Relaxed structures: Ta2W2Mo

In Ta2W2Mo, every Mo atom was replaced by Ti or Nb. Each began in the structure of Ta2W2Mo, and the atoms and the lattice relaxed within its symmetry.

Ta2W2Mo (I4mm), relaxed in r2SCAN (our DFT code):
{"group": "I4mm", "cell": {"a": 3.205, "c": 16.102}, "sites": [["Mo", "2a", 0, 0, 0.3971], ["Ta", "2a", 0, 0, 0.1995], ["Ta", "2a", 0, 0, 0.9998], ["W", "2a", 0, 0, 0.6001], ["W", "2a", 0, 0, 0.8034]]}

Ta2W2Mo (I4mm), relaxed in PBEsol (our DFT code):
{"group": "I4mm", "cell": {"a": 3.188, "c": 16.001}, "sites": [["Mo", "2a", 0, 0, 0.3974], ["Ta", "2a", 0, 0, 0.1997], ["Ta", "2a", 0, 0, 0.9997], ["W", "2a", 0, 0, 0.6], ["W", "2a", 0, 0, 0.8032]]}

Ta2W2Mo (I4mm), relaxed in optB86b-vdW (VASP):
{"group": "I4mm", "cell": {"a": 3.205, "c": 16.087}, "sites": [["Mo", "2a", 0, 0, 0.3974], ["Ta", "2a", 0, 0, 0.1997], ["Ta", "2a", 0, 0, 0.9997], ["W", "2a", 0, 0, 0.6], ["W", "2a", 0, 0, 0.8032]]}

Ta2W2Mo (I4mm), relaxed in r2SCAN+rVV10 (VASP):
{"group": "I4mm", "cell": {"a": 3.199, "c": 16.068}, "sites": [["Mo", "2a", 0, 0, 0.397], ["Ta", "2a", 0, 0, 0.1996], ["Ta", "2a", 0, 0, 0], ["W", "2a", 0, 0, 0.6001], ["W", "2a", 0, 0, 0.8034]]}

Ta2W2Mo (I4mm), relaxed in TM (VASP):
{"group": "I4mm", "cell": {"a": 3.202, "c": 16.076}, "sites": [["Mo", "2a", 0, 0, 0.3974], ["Ta", "2a", 0, 0, 0.1996], ["Ta", "2a", 0, 0, 0.9997], ["W", "2a", 0, 0, 0.6001], ["W", "2a", 0, 0, 0.8032]]}

Ta2W2Mo (I4mm), relaxed in HSE12s (our DFT code):
{"group": "I4mm", "cell": {"a": 3.197, "c": 16.092}, "sites": [["Mo", "2a", 0, 0, 0.3966], ["Ta", "2a", 0, 0, 0.1993], ["Ta", "2a", 0, 0, 0.9996], ["W", "2a", 0, 0, 0.6002], ["W", "2a", 0, 0, 0.8044]]}

Ta2W2Mo (I4mm), relaxed in HSE06 (our DFT code):
{"group": "I4mm", "cell": {"a": 3.2, "c": 16.098}, "sites": [["Mo", "2a", 0, 0, 0.3967], ["Ta", "2a", 0, 0, 0.1994], ["Ta", "2a", 0, 0, 0.9996], ["W", "2a", 0, 0, 0.6002], ["W", "2a", 0, 0, 0.8041]]}

Ta2W2Ti (I4mm), relaxed in PBEsol (our DFT code):
{"group": "I4mm", "cell": {"a": 3.213, "c": 15.916}, "sites": [["Ta", "2a", 0, 0, 0.0032], ["Ta", "2a", 0, 0, 0.2013], ["Ti", "2a", 0, 0, 0.3949], ["W", "2a", 0, 0, 0.5989], ["W", "2a", 0, 0, 0.8016]]}

Ta2W2Ti (I4mm), relaxed in r2SCAN+rVV10 (VASP):
{"group": "I4mm", "cell": {"a": 3.231, "c": 15.975}, "sites": [["Ta", "2a", 0, 0, 0.0042], ["Ta", "2a", 0, 0, 0.2015], ["Ti", "2a", 0, 0, 0.3942], ["W", "2a", 0, 0, 0.5989], ["W", "2a", 0, 0, 0.8013]]}

Ta2W2Ti (I4mm), relaxed in HSE12s (our DFT code):
{"group": "I4mm", "cell": {"a": 3.245, "c": 15.972}, "sites": [["Ta", "2a", 0, 0, 0.0055], ["Ta", "2a", 0, 0, 0.2016], ["Ti", "2a", 0, 0, 0.3929], ["W", "2a", 0, 0, 0.5986], ["W", "2a", 0, 0, 0.8013]]}

Ta2W2Ti (I4mm), relaxed in HSE06 (our DFT code):
{"group": "I4mm", "cell": {"a": 3.245, "c": 15.986}, "sites": [["Ta", "2a", 0, 0, 0.0053], ["Ta", "2a", 0, 0, 0.2016], ["Ti", "2a", 0, 0, 0.393], ["W", "2a", 0, 0, 0.5986], ["W", "2a", 0, 0, 0.8015]]}

Ta2W2Nb (I4mm), relaxed in PBEsol (our DFT code):
{"group": "I4mm", "cell": {"a": 3.218, "c": 16.134}, "sites": [["Nb", "2a", 0, 0, 0.3967], ["Ta", "2a", 0, 0, 0.003], ["Ta", "2a", 0, 0, 0.1999], ["W", "2a", 0, 0, 0.6002], ["W", "2a", 0, 0, 0.8002]]}

Ta2W2Nb (I4mm), relaxed in optB86b-vdW (VASP):
{"group": "I4mm", "cell": {"a": 3.234, "c": 16.221}, "sites": [["Nb", "2a", 0, 0, 0.3967], ["Ta", "2a", 0, 0, 0.003], ["Ta", "2a", 0, 0, 0.1999], ["W", "2a", 0, 0, 0.6002], ["W", "2a", 0, 0, 0.8003]]}

Ta2W2Nb (I4mm), relaxed in r2SCAN+rVV10 (VASP):
{"group": "I4mm", "cell": {"a": 3.233, "c": 16.231}, "sites": [["Nb", "2a", 0, 0, 0.3962], ["Ta", "2a", 0, 0, 0.0039], ["Ta", "2a", 0, 0, 0.1998], ["W", "2a", 0, 0, 0.6003], ["W", "2a", 0, 0, 0.7998]]}

Ta2W2Nb (I4mm), relaxed in TM (VASP):
{"group": "I4mm", "cell": {"a": 3.231, "c": 16.214}, "sites": [["Nb", "2a", 0, 0, 0.3966], ["Ta", "2a", 0, 0, 0.0031], ["Ta", "2a", 0, 0, 0.1999], ["W", "2a", 0, 0, 0.6002], ["W", "2a", 0, 0, 0.8001]]}

Ta2W2Nb (I4mm), relaxed in HSE12s (our DFT code):
{"group": "I4mm", "cell": {"a": 3.238, "c": 16.189}, "sites": [["Nb", "2a", 0, 0, 0.3955], ["Ta", "2a", 0, 0, 0.0038], ["Ta", "2a", 0, 0, 0.1998], ["W", "2a", 0, 0, 0.6002], ["W", "2a", 0, 0, 0.8007]]}

Ta2W2Nb (I4mm), relaxed in HSE06 (our DFT code):
{"group": "I4mm", "cell": {"a": 3.24, "c": 16.196}, "sites": [["Nb", "2a", 0, 0, 0.3957], ["Ta", "2a", 0, 0, 0.0037], ["Ta", "2a", 0, 0, 0.1998], ["W", "2a", 0, 0, 0.6001], ["W", "2a", 0, 0, 0.8007]]}

Ta2W2Nb (I4mm), relaxed in LDA (SIESTA):
{"group": "I4mm", "cell": {"a": 3.196, "c": 16.018}, "sites": [["Nb", "2a", 0, 0, 0.3971], ["Ta", "2a", 0, 0, 0.0029], ["Ta", "2a", 0, 0, 0.1999], ["W", "2a", 0, 0, 0.6001], ["W", "2a", 0, 0, 0.8]]}
